Crystal record: TiW2ReS8 (Pmm2)

TiW2ReS8 was derived from TiMo2ReS8 (Pmm2; itself made from MoS2 by substitution) by replacing Mo by W.

The DFT code relaxed the cell in PBE+D3(BJ), with the DFT code's soft PAW datasets, plane waves to 420 eV, Gaussian smearing of 0.1 eV. A copy was also relaxed with r2SCAN+D3(BJ).

Computing times, on virtual CPUs of a shared Intel Xeon (Granite Rapids) server
Method | k-points | One run
PBE+D3(BJ) | 9×3×6 | 1.8 min on 1 CPU
r2SCAN+D3(BJ) | 9×3×6 | 2 min on 1 CPU
One run is the wall time to compute the 12-atom cell from scratch, at fixed geometry with those k-points, plus any analysis of its bands, orbitals and charges, which differs between methods.

The density of states is a broadened average over interpolated bands, and can be 20% or more from the value at the Fermi level itself. The formation energy's elemental references include the S8 molecule.

The crystal is orthorhombic (Pmm2). Its primitive cell in extended XYZ format, in Å:
12
Lattice="0 3.1908 0 0 0 11.7276 5.5231 0 0" pbc="T T T"
S 4.613 1.595 4.296
S 3.689 0 1.564
S 4.613 1.595 7.431
S 3.689 0 10.164
S 1.831 0 4.34
S 0.926 1.595 1.521
S 1.831 0 7.387
S 0.926 1.595 10.206
Ti 4.534 1.595 0
W 3.715 0 5.864
W 1.879 0 0
Re 0.892 1.595 5.864

Property | PBE+D3(BJ) | r2SCAN+D3(BJ)
Formation energy (eV/atom) | −0.901 | −0.953
Volume per atom (Å³) | 17.22 | 17.88
Density of states within 0.4 eV of E_F (states/eV per atom) | 0.40 | 0.34

It has no band gap in PBE+D3(BJ).